Relaxed structures: MgBeZn2S4

In MgBeZn2S4, every Mg atom was replaced by Ca, Cd or Pb. Each began in the structure of MgBeZn2S4, and the atoms and the lattice relaxed within its symmetry.

MgBeZn2S4 (P3m1), relaxed in HSE06 (our DFT code):
{"group": "P3m1", "cell": {"a": 3.772, "c": 12.471}, "sites": [["Be", "1a", 0, 0, 0.2576], ["Mg", "1c", "2/3", "1/3", 0.0099], ["S", "1a", 0, 0, 0.4253], ["S", "1a", 0, 0, 0.9332], ["S", "1c", "2/3", "1/3", 0.2068], ["S", "1c", "2/3", "1/3", 0.6793], ["Zn", "1a", 0, 0, 0.7461], ["Zn", "1c", "2/3", "1/3", 0.4918]]}

MgBeZn2S4 (P3m1), relaxed in LDA (GPAW):
{"group": "P3m1", "cell": {"a": 3.694, "c": 12.275}, "sites": [["Be", "1a", 0, 0, 0.2581], ["Mg", "1c", "2/3", "1/3", 0.0098], ["S", "1a", 0, 0, 0.4275], ["S", "1a", 0, 0, 0.9298], ["S", "1c", "2/3", "1/3", 0.2078], ["S", "1c", "2/3", "1/3", 0.6791], ["Zn", "1a", 0, 0, 0.7445], ["Zn", "1c", "2/3", "1/3", 0.4934]]}

MgBeZn2S4 (P3m1), relaxed in r2SCAN+D3(BJ) (GPAW):
{"group": "P3m1", "cell": {"a": 3.736, "c": 12.383}, "sites": [["Be", "1a", 0, 0, 0.258], ["Mg", "1c", "2/3", "1/3", 0.0093], ["S", "1a", 0, 0, 0.4272], ["S", "1a", 0, 0, 0.9311], ["S", "1c", "2/3", "1/3", 0.2066], ["S", "1c", "2/3", "1/3", 0.6794], ["Zn", "1a", 0, 0, 0.7452], ["Zn", "1c", "2/3", "1/3", 0.4931]]}

MgBeZn2S4 (P3m1), relaxed in LC-ωPBE (our DFT code):
{"group": "P3m1", "cell": {"a": 3.73, "c": 12.359}, "sites": [["Be", "1a", 0, 0, 0.2582], ["Mg", "1c", "2/3", "1/3", 0.0094], ["S", "1a", 0, 0, 0.427], ["S", "1a", 0, 0, 0.9313], ["S", "1c", "2/3", "1/3", 0.2069], ["S", "1c", "2/3", "1/3", 0.6792], ["Zn", "1a", 0, 0, 0.7451], ["Zn", "1c", "2/3", "1/3", 0.4928]]}

CaBeZn2S4 (P3m1), unstable to distortion according to a learned potential, relaxed in PBEsol (our DFT code):
{"group": "P3m1", "cell": {"a": 3.791, "c": 12.969}, "sites": [["Be", "1a", 0, 0, 0.2724], ["Ca", "1c", "2/3", "1/3", 0.0126], ["S", "1a", 0, 0, 0.4332], ["S", "1a", 0, 0, 0.9096], ["S", "1c", "2/3", "1/3", 0.2239], ["S", "1c", "2/3", "1/3", 0.6722], ["Zn", "1a", 0, 0, 0.7323], ["Zn", "1c", "2/3", "1/3", 0.4938]]}

CaBeZn2S4 (P3m1), unstable to distortion according to a learned potential, relaxed in r2SCAN (our DFT code):
{"group": "P3m1", "cell": {"a": 3.825, "c": 13.038}, "sites": [["Be", "1a", 0, 0, 0.2733], ["Ca", "1c", "2/3", "1/3", 0.0119], ["S", "1a", 0, 0, 0.4335], ["S", "1a", 0, 0, 0.9096], ["S", "1c", "2/3", "1/3", 0.2233], ["S", "1c", "2/3", "1/3", 0.6723], ["Zn", "1a", 0, 0, 0.7322], ["Zn", "1c", "2/3", "1/3", 0.4939]]}

CaBeZn2S4 (P3m1), unstable to distortion according to a learned potential, relaxed in LDA (GPAW):
{"group": "P3m1", "cell": {"a": 3.743, "c": 12.862}, "sites": [["Be", "1a", 0, 0, 0.2726], ["Ca", "1c", "2/3", "1/3", 0.0128], ["S", "1a", 0, 0, 0.434], ["S", "1a", 0, 0, 0.9082], ["S", "1c", "2/3", "1/3", 0.2241], ["S", "1c", "2/3", "1/3", 0.6721], ["Zn", "1a", 0, 0, 0.7318], ["Zn", "1c", "2/3", "1/3", 0.4944]]}

CaBeZn2S4 (P3m1), unstable to distortion according to a learned potential, relaxed in r2SCAN+D3(BJ) (GPAW):
{"group": "P3m1", "cell": {"a": 3.798, "c": 12.992}, "sites": [["Be", "1a", 0, 0, 0.2734], ["Ca", "1c", "2/3", "1/3", 0.0124], ["S", "1a", 0, 0, 0.434], ["S", "1a", 0, 0, 0.9086], ["S", "1c", "2/3", "1/3", 0.2236], ["S", "1c", "2/3", "1/3", 0.672], ["Zn", "1a", 0, 0, 0.7318], ["Zn", "1c", "2/3", "1/3", 0.4942]]}

CaBeZn2S4 (P3m1), unstable to distortion according to a learned potential, relaxed in LC-ωPBE (our DFT code):
{"group": "P3m1", "cell": {"a": 3.8, "c": 12.953}, "sites": [["Be", "1a", 0, 0, 0.2739], ["Ca", "1c", "2/3", "1/3", 0.0118], ["S", "1a", 0, 0, 0.4339], ["S", "1a", 0, 0, 0.909], ["S", "1c", "2/3", "1/3", 0.2239], ["S", "1c", "2/3", "1/3", 0.6719], ["Zn", "1a", 0, 0, 0.7316], ["Zn", "1c", "2/3", "1/3", 0.4941]]}

CdBeZn2S4 (P3m1), relaxed in HSE06 (our DFT code):
{"group": "P3m1", "cell": {"a": 3.799, "c": 12.679}, "sites": [["Be", "1a", 0, 0, 0.2624], ["Cd", "1c", "2/3", "1/3", 0.0145], ["S", "1a", 0, 0, 0.427], ["S", "1a", 0, 0, 0.924], ["S", "1c", "2/3", "1/3", 0.2132], ["S", "1c", "2/3", "1/3", 0.676], ["Zn", "1a", 0, 0, 0.7408], ["Zn", "1c", "2/3", "1/3", 0.4921]]}

CdBeZn2S4 (P3m1), relaxed in PBEsol (our DFT code):
{"group": "P3m1", "cell": {"a": 3.755, "c": 12.572}, "sites": [["Be", "1a", 0, 0, 0.2618], ["Cd", "1c", "2/3", "1/3", 0.015], ["S", "1a", 0, 0, 0.4278], ["S", "1a", 0, 0, 0.9228], ["S", "1c", "2/3", "1/3", 0.2132], ["S", "1c", "2/3", "1/3", 0.6761], ["Zn", "1a", 0, 0, 0.7404], ["Zn", "1c", "2/3", "1/3", 0.4928]]}

CdBeZn2S4 (P3m1), relaxed in LDA (GPAW):
{"group": "P3m1", "cell": {"a": 3.71, "c": 12.435}, "sites": [["Be", "1a", 0, 0, 0.2615], ["Cd", "1c", "2/3", "1/3", 0.015], ["S", "1a", 0, 0, 0.4284], ["S", "1a", 0, 0, 0.9224], ["S", "1c", "2/3", "1/3", 0.2128], ["S", "1c", "2/3", "1/3", 0.6763], ["Zn", "1a", 0, 0, 0.7403], ["Zn", "1c", "2/3", "1/3", 0.4933]]}

CdBeZn2S4 (P3m1), relaxed in r2SCAN+D3(BJ) (GPAW):
{"group": "P3m1", "cell": {"a": 3.754, "c": 12.605}, "sites": [["Be", "1a", 0, 0, 0.2627], ["Cd", "1c", "2/3", "1/3", 0.0149], ["S", "1a", 0, 0, 0.4285], ["S", "1a", 0, 0, 0.9215], ["S", "1c", "2/3", "1/3", 0.2131], ["S", "1c", "2/3", "1/3", 0.6758], ["Zn", "1a", 0, 0, 0.74], ["Zn", "1c", "2/3", "1/3", 0.4933]]}

CdBeZn2S4 (P3m1), relaxed in LC-ωPBE (our DFT code):
{"group": "P3m1", "cell": {"a": 3.75, "c": 12.538}, "sites": [["Be", "1a", 0, 0, 0.2623], ["Cd", "1c", "2/3", "1/3", 0.0141], ["S", "1a", 0, 0, 0.4283], ["S", "1a", 0, 0, 0.9232], ["S", "1c", "2/3", "1/3", 0.2123], ["S", "1c", "2/3", "1/3", 0.6763], ["Zn", "1a", 0, 0, 0.7405], ["Zn", "1c", "2/3", "1/3", 0.493]]}

PbBeZn2S4 (P3m1), unstable to distortion according to a learned potential, relaxed in PBEsol (our DFT code):
{"group": "P3m1", "cell": {"a": 3.742, "c": 13.637}, "sites": [["Be", "1a", 0, 0, 0.2818], ["Pb", "1c", "2/3", "1/3", 0.0127], ["S", "1a", 0, 0, 0.4389], ["S", "1a", 0, 0, 0.8944], ["S", "1c", "2/3", "1/3", 0.2398], ["S", "1c", "2/3", "1/3", 0.6673], ["Zn", "1a", 0, 0, 0.7218], ["Zn", "1c", "2/3", "1/3", 0.4932]]}

PbBeZn2S4 (P3m1), unstable to distortion according to a learned potential, relaxed in r2SCAN (our DFT code):
{"group": "P3m1", "cell": {"a": 3.771, "c": 13.753}, "sites": [["Be", "1a", 0, 0, 0.283], ["Pb", "1c", "2/3", "1/3", 0.0109], ["S", "1a", 0, 0, 0.44], ["S", "1a", 0, 0, 0.8941], ["S", "1c", "2/3", "1/3", 0.2405], ["S", "1c", "2/3", "1/3", 0.6676], ["Zn", "1a", 0, 0, 0.7209], ["Zn", "1c", "2/3", "1/3", 0.4931]]}

PbBeZn2S4 (P3m1), unstable to distortion according to a learned potential, relaxed in LDA (GPAW):
{"group": "P3m1", "cell": {"a": 3.695, "c": 13.507}, "sites": [["Be", "1a", 0, 0, 0.2817], ["Pb", "1c", "2/3", "1/3", 0.0128], ["S", "1a", 0, 0, 0.4394], ["S", "1a", 0, 0, 0.8934], ["S", "1c", "2/3", "1/3", 0.2397], ["S", "1c", "2/3", "1/3", 0.6672], ["Zn", "1a", 0, 0, 0.7219], ["Zn", "1c", "2/3", "1/3", 0.494]]}

PbBeZn2S4 (P3m1), unstable to distortion according to a learned potential, relaxed in r2SCAN+D3(BJ) (GPAW):
{"group": "P3m1", "cell": {"a": 3.743, "c": 13.672}, "sites": [["Be", "1a", 0, 0, 0.2825], ["Pb", "1c", "2/3", "1/3", 0.0117], ["S", "1a", 0, 0, 0.44], ["S", "1a", 0, 0, 0.8937], ["S", "1c", "2/3", "1/3", 0.24], ["S", "1c", "2/3", "1/3", 0.6674], ["Zn", "1a", 0, 0, 0.7211], ["Zn", "1c", "2/3", "1/3", 0.4936]]}

PbBeZn2S4 (P3m1), unstable to distortion according to a learned potential, relaxed in LC-ωPBE (our DFT code):
{"group": "P3m1", "cell": {"a": 3.74, "c": 13.688}, "sites": [["Be", "1a", 0, 0, 0.2839], ["Pb", "1c", "2/3", "1/3", 0.0084], ["S", "1a", 0, 0, 0.4413], ["S", "1a", 0, 0, 0.8942], ["S", "1c", "2/3", "1/3", 0.2419], ["S", "1c", "2/3", "1/3", 0.6679], ["Zn", "1a", 0, 0, 0.7194], ["Zn", "1c", "2/3", "1/3", 0.4929]]}

CdBeZn2S4 (P3m1), held on the lattice of MgBeZn2S4, relaxed in HSE06 (our DFT code):
{"group": "P3m1", "cell": {"a": 3.772, "c": 12.471}, "sites": [["Be", "1a", 0, 0, 0.2617], ["Cd", "1c", "2/3", "1/3", 0.0148], ["S", "1a", 0, 0, 0.4273], ["S", "1a", 0, 0, 0.9241], ["S", "1c", "2/3", "1/3", 0.214], ["S", "1c", "2/3", "1/3", 0.6764], ["Zn", "1a", 0, 0, 0.7401], ["Zn", "1c", "2/3", "1/3", 0.4917]]}

CdBeZn2S4 (P3m1), held on the lattice of MgBeZn2S4, relaxed in PBEsol (our DFT code):
{"group": "P3m1", "cell": {"a": 3.737, "c": 12.4}, "sites": [["Be", "1a", 0, 0, 0.2611], ["Cd", "1c", "2/3", "1/3", 0.0152], ["S", "1a", 0, 0, 0.4281], ["S", "1a", 0, 0, 0.923], ["S", "1c", "2/3", "1/3", 0.214], ["S", "1c", "2/3", "1/3", 0.6765], ["Zn", "1a", 0, 0, 0.7398], ["Zn", "1c", "2/3", "1/3", 0.4924]]}

CdBeZn2S4 (P3m1), held on the lattice of MgBeZn2S4, relaxed in r2SCAN (our DFT code):
{"group": "P3m1", "cell": {"a": 3.761, "c": 12.445}, "sites": [["Be", "1a", 0, 0, 0.2622], ["Cd", "1c", "2/3", "1/3", 0.0146], ["S", "1a", 0, 0, 0.4286], ["S", "1a", 0, 0, 0.9224], ["S", "1c", "2/3", "1/3", 0.2139], ["S", "1c", "2/3", "1/3", 0.6764], ["Zn", "1a", 0, 0, 0.7394], ["Zn", "1c", "2/3", "1/3", 0.4925]]}

CdBeZn2S4 (P3m1), held on the lattice of MgBeZn2S4, relaxed in LDA (GPAW):
{"group": "P3m1", "cell": {"a": 3.694, "c": 12.276}, "sites": [["Be", "1a", 0, 0, 0.2609], ["Cd", "1c", "2/3", "1/3", 0.0151], ["S", "1a", 0, 0, 0.4287], ["S", "1a", 0, 0, 0.9225], ["S", "1c", "2/3", "1/3", 0.2135], ["S", "1c", "2/3", "1/3", 0.6767], ["Zn", "1a", 0, 0, 0.7398], ["Zn", "1c", "2/3", "1/3", 0.4929]]}

CdBeZn2S4 (P3m1), held on the lattice of MgBeZn2S4, relaxed in r2SCAN+D3(BJ) (GPAW):
{"group": "P3m1", "cell": {"a": 3.736, "c": 12.383}, "sites": [["Be", "1a", 0, 0, 0.262], ["Cd", "1c", "2/3", "1/3", 0.0149], ["S", "1a", 0, 0, 0.429], ["S", "1a", 0, 0, 0.9218], ["S", "1c", "2/3", "1/3", 0.214], ["S", "1c", "2/3", "1/3", 0.6764], ["Zn", "1a", 0, 0, 0.7391], ["Zn", "1c", "2/3", "1/3", 0.4927]]}

CdBeZn2S4 (P3m1), held on the lattice of MgBeZn2S4, relaxed in TM (VASP):
{"group": "P3m1", "cell": {"a": 3.738, "c": 12.417}, "sites": [["Be", "1a", 0, 0, 0.2613], ["Cd", "1c", "2/3", "1/3", 0.0158], ["S", "1a", 0, 0, 0.4276], ["S", "1a", 0, 0, 0.9211], ["S", "1c", "2/3", "1/3", 0.2148], ["S", "1c", "2/3", "1/3", 0.6763], ["Zn", "1a", 0, 0, 0.7393], ["Zn", "1c", "2/3", "1/3", 0.4938]]}

CdBeZn2S4 (P3m1), held on the lattice of MgBeZn2S4, relaxed in LC-ωPBE (our DFT code):
{"group": "P3m1", "cell": {"a": 3.731, "c": 12.359}, "sites": [["Be", "1a", 0, 0, 0.2617], ["Cd", "1c", "2/3", "1/3", 0.0143], ["S", "1a", 0, 0, 0.4285], ["S", "1a", 0, 0, 0.9234], ["S", "1c", "2/3", "1/3", 0.213], ["S", "1c", "2/3", "1/3", 0.6767], ["Zn", "1a", 0, 0, 0.7399], ["Zn", "1c", "2/3", "1/3", 0.4926]]}
